Relaxed structures: MoS2

In MoS2, one Mo atom in 8 was replaced by Sc, Nb or Bi. All runs used one cell of 24 atoms, in which the atoms and the lattice relaxed.

Sc substituting for Mo in MoS2 (P63/mmc), 1 in 8, spin-polarized, relaxed in PBE+D3(BJ) (VASP):
{"group": "P-6m2", "cell": {"a": 6.399, "c": 11.93}, "sites": [["Mo", "1f", "2/3", "1/3", 0.5], ["Mo", "3j", 0.007, 0.5035, 0], ["Mo", "3k", 0.1667, 0.3334, 0.5], ["S", "2g", 0, 0, 0.3704], ["S", "2i", "2/3", "1/3", 0.1275], ["S", "6n", 0.0002, 0.5001, 0.3703], ["S", "6n", 0.1724, 0.3448, 0.1324], ["Sc", "1a", 0, 0, 0]]}

Nb substituting for Mo in MoS2 (P63/mmc), 1 in 8, relaxed in PBE+D3(BJ) (VASP):
{"group": "P-6m2", "cell": {"a": 6.349, "c": 11.911}, "sites": [["Mo", "1f", "2/3", "1/3", 0.5], ["Mo", "3j", 0.0013, 0.5006, 0], ["Mo", "3k", 0.1667, 0.3334, 0.5], ["Nb", "1a", 0, 0, 0], ["S", "2g", 0, 0, 0.3696], ["S", "2i", "2/3", "1/3", 0.1291], ["S", "6n", 0.0001, 0.5, 0.3695], ["S", "6n", 0.1691, 0.3381, 0.1313]]}

Bi substituting for Mo in MoS2 (P63/mmc), 1 in 8, spin-polarized, relaxed in PBE+D3(BJ) (VASP):
{"group": "P-6m2", "cell": {"a": 6.508, "c": 11.867}, "sites": [["Bi", "1a", 0, 0, 0], ["Mo", "1f", "2/3", "1/3", 0.5], ["Mo", "3j", 0.0079, 0.5039, 0], ["Mo", "3k", 0.1667, 0.3335, 0.5], ["S", "2g", 0, 0, 0.371], ["S", "2i", "2/3", "1/3", 0.1263], ["S", "6n", 0.1828, 0.3657, 0.1362], ["S", "6n", 0.5001, 0.0001, 0.3711]]}
